Relaxed structures: Li8PbO6

Shear strain was applied to Li8PbO6 between [1-100] and [0001]. The strain is the decrease of the right angle between them, in hundredths of a radian. Only the atoms relaxed in the strained cells.

Li8PbO6 (R-3), relaxed in PBE (GPAW):
{"group": "R-3", "cell": {"a": 5.627, "c": 15.884}, "sites": [["Li", "6c", 0, 0, 0.3501], ["Li", "18f", 0.0174, 0.3119, 0.2126], ["O", "18f", 0.0093, 0.3583, 0.7503], ["Pb", "3a", 0, 0, 0]]}

Li8PbO6 (R-3), +2.25% shear strain between [1-100] and [0001], relaxed in PBEsol (VASP):
{"group": "P-1", "cell": {"a": 5.535, "b": 5.535, "c": 6.055, "alpha": 116.13, "beta": 90.0, "gamma": 120.0}, "sites": [["Li", "2i", 0.1011, 0.8707, 0.3637], ["Li", "2i", 0.2287, 0.7355, 0.6359], ["Li", "2i", 0.3499, 0.7035, 0.046], ["Li", "2i", 0.4906, 0.592, 0.3617], ["O", "2i", 0.098, 0.4922, 0.2496], ["O", "2i", 0.2405, 0.1384, 0.7449], ["O", "2i", 0.3968, 0.1553, 0.2515], ["Pb", "1a", 0, 0, 0]]}

Li8PbO6 (R-3), +4.5% shear strain between [1-100] and [0001], relaxed in PBEsol (VASP):
{"group": "P-1", "cell": {"a": 5.535, "b": 5.536, "c": 5.994, "alpha": 115.34, "beta": 90.0, "gamma": 119.99}, "sites": [["Li", "2i", 0.1013, 0.87, 0.364], ["Li", "2i", 0.2274, 0.7332, 0.6349], ["Li", "2i", 0.3523, 0.7101, 0.0467], ["Li", "2i", 0.4892, 0.5909, 0.3603], ["O", "2i", 0.0979, 0.4911, 0.2476], ["O", "2i", 0.2395, 0.1341, 0.7416], ["O", "2i", 0.3987, 0.157, 0.2506], ["Pb", "1a", 0, 0, 0]]}

Li8PbO6 (R-3), +6.75% shear strain between [1-100] and [0001], relaxed in PBEsol (VASP):
{"group": "P-1", "cell": {"a": 5.535, "b": 5.537, "c": 5.933, "alpha": 114.55, "beta": 90.0, "gamma": 119.99}, "sites": [["Li", "2i", 0.1014, 0.8691, 0.3641], ["Li", "2i", 0.2262, 0.7309, 0.6341], ["Li", "2i", 0.3556, 0.7167, 0.048], ["Li", "2i", 0.488, 0.5897, 0.3591], ["O", "2i", 0.0986, 0.4903, 0.2461], ["O", "2i", 0.2385, 0.13, 0.7384], ["O", "2i", 0.4005, 0.1585, 0.2495], ["Pb", "1a", 0, 0, 0]]}

Li8PbO6 (R-3), +6.75% shear strain between [1-100] and [0001], relaxed in PBE (GPAW):
{"group": "P-1", "cell": {"a": 5.627, "b": 5.629, "c": 6.026, "alpha": 114.57, "beta": 90.0, "gamma": 119.99}, "sites": [["Li", "2i", 0.1001, 0.8677, 0.3633], ["Li", "2i", 0.226, 0.73, 0.6349], ["Li", "2i", 0.3579, 0.7213, 0.0521], ["Li", "2i", 0.4887, 0.5892, 0.3577], ["O", "2i", 0.0996, 0.4887, 0.2451], ["O", "2i", 0.2368, 0.1276, 0.7394], ["O", "2i", 0.3981, 0.1571, 0.248], ["Pb", "1a", 0, 0, 0]]}
